Orthorhombic ScTiPt2 from first principles

The starting structure is a calculated one from the Alexandria database (agm005698967).

The geometry is from PBEsol (our DFT code, 420 eV cutoff) under symmetry constraints. Single-point runs followed with rMS-RPBEl (VASP). Values from the hybrid HSE06 (our DFT code) and the machine-learned potential SevenNet-l3i5 follow a separate relaxation.

Computing times, on virtual CPUs of a shared Intel Xeon server
Method | k-points | One run
PBEsol (our DFT code) | 5×12×5 | 78 s on 1 CPU
rMS-RPBEl (VASP) | 5×12×5 | not given
r2SCAN (VASP) | 5×12×5 | not given
HSE06 (our DFT code) | 4×10×4 | 93 s on 4 CPUs
SevenNet-l3i5 | n/a | under 1 s on 1 CPU
One run is the wall time to compute the 8-atom cell from scratch, at fixed geometry with those k-points, plus any analysis of its bands, orbitals and charges, which differs between methods.

HSE06 tends to make a metal's bands too wide and its moments too large, so a GGA is often nearer to measurement. rMS-RPBEl is a regularised meta-GGA “made simple”, meant for molecules on metals. The density of states is a broadened average over interpolated bands, and can be 20% or more from the value at the Fermi level itself.

The crystal is orthorhombic (Pmma). Its primitive cell in POSCAR format:
ScTiPt2
1.0
6.8063 0 0
0 2.8519 0
0 0 6.6661
Sc Ti Pt
2 2 4
Direct
0.25 0 0.0135
0.75 0 0.9865
0.25 0 0.4631
0.75 0 0.5369
0.0351 0.5 0.728
0.9649 0.5 0.272
0.4649 0.5 0.728
0.5351 0.5 0.272

Formation energy (eV/atom): PBEsol gives −1.041, HSE06 gives −1.181, SevenNet-l3i5 gives −1.092
Volume per atom (Å³): PBEsol gives 16.17, HSE06 gives 16.62, SevenNet-l3i5 gives 16.95
Bulk modulus (GPa): SevenNet-l3i5 gives 148
Density of states at E_F (states/eV per atom): PBEsol gives 0.79, HSE06 gives 0.45, rMS-RPBEl gives 0.71

It has no band gap in PBEsol, and the states at the Fermi level are mainly Ti d and Sc d. It has none in HSE06 either.

At 0 K, SevenNet-l3i5 finds no imaginary vibration in a supercell of 16 atoms.